Computed properties of In4Te3S (Fmm2)

This crystal was built from InTe (I4/mcm) by replacing 25% of the Te by S in an ordered pattern.

HSE06: hybrid DFT (our DFT code), gave the structure
r2SCAN: meta-GGA DFT (our DFT code), relaxed for itself
PET-MAD-S 1.6: machine-learned potential, relaxed for itself
r2SCAN-L: meta-GGA DFT (VASP), relaxed for itself

Computing times, on virtual CPUs of a shared AMD EPYC server
Method | k-points | One run
HSE06 (our DFT code) | 5×5×5 | 1.8 min on 4 CPUs
r2SCAN (our DFT code) | 5×5×5 | 82 s on 1 CPU
r2SCAN-L (VASP) | 5×5×5 | not given
HISS (our DFT code) | 3×3×3 | 99 s on 1 CPU
PET-MAD-S 1.6 | n/a | under 1 s on 1 CPU
One run is the wall time to compute the 8-atom cell from scratch, at fixed geometry with those k-points, plus any analysis of its bands, orbitals and charges, which differs between methods. Semilocal runs correct the energies, forces and stresses of HISS (our DFT code) for a coarse k-mesh, and a single run's time leaves them out.

A machine-learned potential finds that this structure, once disturbed, distorts and gains at least 7 meV per atom. Spin-orbit coupling is left out of the properties listed below, though the crystal holds Te. The formation energy's elemental references include the S8 molecule. r2SCAN-L is an orbital-free form of r2SCAN, which takes the density's Laplacian in place of the kinetic energy density. r2SCAN-L typically makes a semiconductor's gap 0.8 eV too narrow.

data_In4Te3S
_symmetry_space_group_name_H-M 'Fmm2'
_symmetry_Int_Tables_number 42
_cell_length_a 7.045
_cell_length_b 11.971
_cell_length_c 12.029
_cell_angle_alpha 90
_cell_angle_beta 90
_cell_angle_gamma 90
loop_
_atom_site_label
_atom_site_fract_x
_atom_site_fract_y
_atom_site_fract_z
In1 0.25 0.25 0.245
In2 0.2415 0 0.4947
S1 0 0 0.3441
Te1 0 0 0.6826
Te2 0 0.3205 0.4969

Property | Method and value
Band gap (eV) | HSE06 gives 0.37, r2SCAN gives 0.22, r2SCAN-L gives 0.25
Formation energy (eV/atom) | HSE06 gives −0.394, r2SCAN gives −0.420, PET-MAD-S 1.6 gives −0.430
Volume per atom (Å³) | HSE06 gives 31.70, r2SCAN gives 31.74, PET-MAD-S 1.6 gives 31.62, r2SCAN-L gives 31.76

In HSE06 the gap is direct. LDA in the program GPAW disagrees on the volume per atom, giving 28.00 Å³. Local-orbital LDA in the program CP2K disagrees on the volume per atom, giving 28.71 Å³.

At 0 K, PBEsol in our DFT code finds it unstable, with imaginary vibration at the zone centre (down to 48i cm⁻¹).